Relaxed structures: Ta2Ni

In Ta2Ni, one Ni atom in 8 was replaced by Li, As or In. All runs used one cell of 24 atoms, in which the atoms and the lattice relaxed.

Ta2Ni (I4/mcm), relaxed in r2SCAN+rVV10:
{"group": "I4/mcm", "cell": {"a": 6.172, "c": 4.827}, "sites": [["Ni", "4a", 0, 0, 0.25], ["Ta", "8h", 0.159, 0.341, 0.5]]}

Li substituting for Ni in Ta2Ni (I4/mcm), 1 in 8, relaxed in r2SCAN:
{"group": "I422", "cell": {"a": 8.757, "c": 9.693}, "sites": [["Li", "2b", 0, 0, 0.5], ["Ni", "2a", 0, 0, 0], ["Ni", "4c", 0, 0.5, 0], ["Ni", "4d", 0, 0.5, 0.25], ["Ni", "4e", 0, 0, 0.2471], ["Ta", "16k", 0.0891, 0.2518, 0.3726], ["Ta", "16k", 0.0934, 0.2509, 0.877]]}

Li substituting for Ni in Ta2Ni (I4/mcm), 1 in 8, relaxed in PBEsol:
{"group": "I422", "cell": {"a": 8.715, "c": 9.625}, "sites": [["Li", "2b", 0, 0, 0.5], ["Ni", "2a", 0, 0, 0], ["Ni", "4c", 0, 0.5, 0], ["Ni", "4d", 0, 0.5, 0.25], ["Ni", "4e", 0, 0, 0.2475], ["Ta", "16k", 0.0894, 0.2514, 0.3729], ["Ta", "16k", 0.0936, 0.2507, 0.8768]]}

Li substituting for Ni in Ta2Ni (I4/mcm), 1 in 8, relaxed in r2SCAN+rVV10:
{"group": "I422", "cell": {"a": 8.731, "c": 9.666}, "sites": [["Li", "2b", 0, 0, 0.5], ["Ni", "2a", 0, 0, 0], ["Ni", "4c", 0, 0.5, 0], ["Ni", "4d", 0, 0.5, 0.25], ["Ni", "4e", 0, 0, 0.2471], ["Ta", "16k", 0.0892, 0.2516, 0.3727], ["Ta", "16k", 0.0933, 0.2509, 0.877]]}

As substituting for Ni in Ta2Ni (I4/mcm), 1 in 8, relaxed in r2SCAN:
{"group": "I422", "cell": {"a": 8.769, "c": 9.739}, "sites": [["As", "2b", 0, 0, 0.5], ["Ni", "2a", 0, 0, 0], ["Ni", "4c", 0, 0.5, 0], ["Ni", "4d", 0, 0.5, 0.25], ["Ni", "4e", 0, 0, 0.246], ["Ta", "16k", 0.0915, 0.2502, 0.8757], ["Ta", "16k", 0.0917, 0.2551, 0.3722]]}

As substituting for Ni in Ta2Ni (I4/mcm), 1 in 8, relaxed in PBEsol:
{"group": "I422", "cell": {"a": 8.729, "c": 9.674}, "sites": [["As", "2b", 0, 0, 0.5], ["Ni", "2a", 0, 0, 0], ["Ni", "4c", 0, 0.5, 0], ["Ni", "4d", 0, 0.5, 0.25], ["Ni", "4e", 0, 0, 0.2462], ["Ta", "16k", 0.0917, 0.2503, 0.8757], ["Ta", "16k", 0.0919, 0.2551, 0.3722]]}

As substituting for Ni in Ta2Ni (I4/mcm), 1 in 8, relaxed in r2SCAN+rVV10:
{"group": "I422", "cell": {"a": 8.745, "c": 9.708}, "sites": [["As", "2b", 0, 0, 0.5], ["Ni", "2a", 0, 0, 0], ["Ni", "4c", 0, 0.5, 0], ["Ni", "4d", 0, 0.5, 0.25], ["Ni", "4e", 0, 0, 0.246], ["Ta", "16k", 0.0915, 0.2503, 0.8757], ["Ta", "16k", 0.0917, 0.255, 0.3723]]}

In substituting for Ni in Ta2Ni (I4/mcm), 1 in 8, relaxed in r2SCAN:
{"group": "I422", "cell": {"a": 8.856, "c": 9.754}, "sites": [["In", "2b", 0, 0, 0.5], ["Ni", "2a", 0, 0, 0], ["Ni", "4c", 0, 0.5, 0], ["Ni", "4d", 0, 0.5, 0.25], ["Ni", "4e", 0, 0, 0.2431], ["Ta", "16k", 0.0918, 0.2491, 0.875], ["Ta", "16k", 0.093, 0.262, 0.3698]]}

In substituting for Ni in Ta2Ni (I4/mcm), 1 in 8, relaxed in PBEsol:
{"group": "I422", "cell": {"a": 8.815, "c": 9.687}, "sites": [["In", "2b", 0, 0, 0.5], ["Ni", "2a", 0, 0, 0], ["Ni", "4c", 0, 0.5, 0], ["Ni", "4d", 0, 0.5, 0.25], ["Ni", "4e", 0, 0, 0.2433], ["Ta", "16k", 0.0919, 0.2493, 0.8749], ["Ta", "16k", 0.0934, 0.2619, 0.3697]]}

In substituting for Ni in Ta2Ni (I4/mcm), 1 in 8, relaxed in r2SCAN+rVV10:
{"group": "I422", "cell": {"a": 8.83, "c": 9.725}, "sites": [["In", "2b", 0, 0, 0.5], ["Ni", "2a", 0, 0, 0], ["Ni", "4c", 0, 0.5, 0], ["Ni", "4d", 0, 0.5, 0.25], ["Ni", "4e", 0, 0, 0.2431], ["Ta", "16k", 0.0919, 0.2492, 0.875], ["Ta", "16k", 0.0929, 0.2618, 0.3699]]}
